Relaxed structures: GeAsSe

One point defect at a time was put into a sheet of GeAsSe: Se-on-Ge antisite (site 1 of 2); Ge vacancy (site 2 of 2); Ge-on-As antisite. The perfect cell has 24 atoms. Its lattice was held, and the atoms relaxed.

A neutral Se-on-Ge antisite (site 1 of 2) in a sheet of GeAsSe, 24-atom cell, relaxed in PBE (GPAW):
24
Lattice="-10.372 5.1193 0 0 -10.2385 0 0 0 16.3485" pbc="T T F"
Se -1.689 -4.69 6.373
Se -8.683 2.13 6.373
Se -8.081 -2.845 6.501
Se -2.291 0.285 6.501
As -4.349 -7.326 6.807
As -6.023 -5.472 6.807
As -4.38 -2.22 7.047
As -5.992 -0.34 7.047
Se 0 -8.959 7.184
Ge 0 -3.839 7.827
Ge -2.593 -6.147 8.058
Ge -7.779 3.587 8.058
Ge -7.632 -1.53 8.416
Ge -2.74 -1.03 8.416
Ge -5.26 -3.926 8.619
Ge -5.112 1.366 8.619
As -0.781 -7.484 9.177
As -9.591 -5.314 9.177
As -0.762 -2.09 9.49
As -9.61 -0.469 9.49
Se -3.448 -4.864 9.918
Se -6.924 2.305 9.918
Se -6.825 -2.985 10.177
Se -3.547 0.425 10.177

A neutral Ge vacancy (site 2 of 2) in a sheet of GeAsSe, 24-atom cell, relaxed in PBE (GPAW):
23
Lattice="-10.372 5.1193 0 0 -10.2385 0 0 0 16.3485" pbc="T T F"
Se -8.778 -2.867 6.448
Se -1.711 0.43 6.472
Se -8.787 2.303 6.521
Se -1.655 -4.864 6.556
As -6.09 -0.356 6.817
As -4.4 -7.102 6.91
As -6.095 -5.332 7.003
As -4.458 -2.198 6.969
Ge -0.022 -8.946 7.91
Ge -0.045 -3.742 7.989
Ge -7.834 -1.475 8.197
Ge -2.7 -0.959 8.177
Ge -7.827 3.684 8.279
Se -2.618 -5.971 8.429
Ge -5.269 1.336 8.489
Ge -5.012 -3.818 8.929
As -0.859 -7.259 9.59
As -0.999 -2.096 9.596
As -9.539 -0.318 9.607
As -9.605 -5.461 9.651
Se -7.034 -2.885 9.936
Se -3.568 0.478 9.926
Se -6.94 2.201 9.967

A neutral Ge-on-As antisite in a sheet of GeAsSe, 24-atom cell, spin-polarized, relaxed in PBE (GPAW):
24
Lattice="-10.372 5.1193 0 0 -10.2385 0 0 0 16.3485" pbc="T T F"
Se -8.865 -2.736 6.352
Se -8.689 2.084 6.447
Se -1.751 0.404 6.495
Se -1.669 -4.674 6.557
As -5.958 -5.593 6.676
As -4.194 -7.34 6.783
As -4.28 -2.184 6.836
As -6.027 -0.415 6.815
Ge -0.062 -8.825 7.863
Ge -10.345 1.311 8.001
Ge -7.823 -1.508 8.143
Ge -7.68 3.56 8.074
Ge -2.596 -6.121 8.248
Ge -2.568 -1.055 8.264
Ge -5.222 -3.913 8.386
Ge -5.128 1.265 8.453
Ge -9.461 -5.48 9.318
As -0.867 -7.238 9.62
As -9.467 -0.374 9.629
As -0.83 -2.144 9.656
Se -7.007 -3.106 9.778
Se -6.782 2.227 9.869
Se -3.661 -4.805 9.952
Se -3.529 0.347 9.968
